Relaxed structures: HfZrSeTe3

Sheets with different numbers of (100) layers were taken from layered HfZrSeTe3, stacked as in the bulk. Indices refer to the conventional cell of the ordered crystal (Cm). Each sheet stands free in vacuum, and its atoms and in-plane lattice relaxed.

A sheet of HfZrSeTe3 (Cm), 1 layer, relaxed in r2SCAN+D3(BJ):
6
Lattice="6.8053 0 0 0 3.9378 0 0 0 16.6298" pbc="T T F"
Te 5.701 1.969 6.532
Te 2.245 0 6.555
Hf 6.768 0 8.342
Zr 3.434 1.969 8.358
Se 4.55 0 9.803
Te 1.12 1.969 10.111

A sheet of HfZrSeTe3 (Cm), 1 layer, relaxed in rVV10:
6
Lattice="6.8329 0 0 0 3.9607 0 0 0 16.6298" pbc="T T F"
Te 2.258 0 6.518
Te 5.721 1.98 6.492
Hf 6.796 0 8.343
Zr 3.449 1.98 8.363
Se 4.566 0 9.842
Te 1.125 1.98 10.145

A sheet of HfZrSeTe3 (Cm), 2 layers, relaxed in r2SCAN+D3(BJ):
12
Lattice="6.7946 0 0 0 3.933 0 0 0 23.3106" pbc="T T F"
Te 5.695 1.967 6.522
Te 2.253 0 6.556
Hf 6.763 0 8.335
Zr 3.445 1.967 8.36
Se 4.554 0 9.817
Te 1.122 1.967 10.091
Te 2.3 0 13.225
Te 5.621 1.967 13.233
Zr 0.027 0 15.026
Hf 3.355 1.967 15.04
Se 1.131 1.967 16.484
Te 4.517 0 16.803

A sheet of HfZrSeTe3 (Cm), 2 layers, relaxed in rVV10:
12
Lattice="6.8308 0 0 0 3.9588 0 0 0 23.3106" pbc="T T F"
Te 2.267 0 6.508
Te 5.72 1.979 6.469
Hf 6.794 0 8.324
Zr 3.461 1.979 8.353
Se 4.575 0 9.849
Te 1.126 1.979 10.113
Te 2.315 0 13.196
Te 5.655 1.979 13.204
Zr 0.029 0 15.038
Hf 3.374 1.979 15.054
Se 1.136 1.979 16.532
Te 4.547 0 16.849
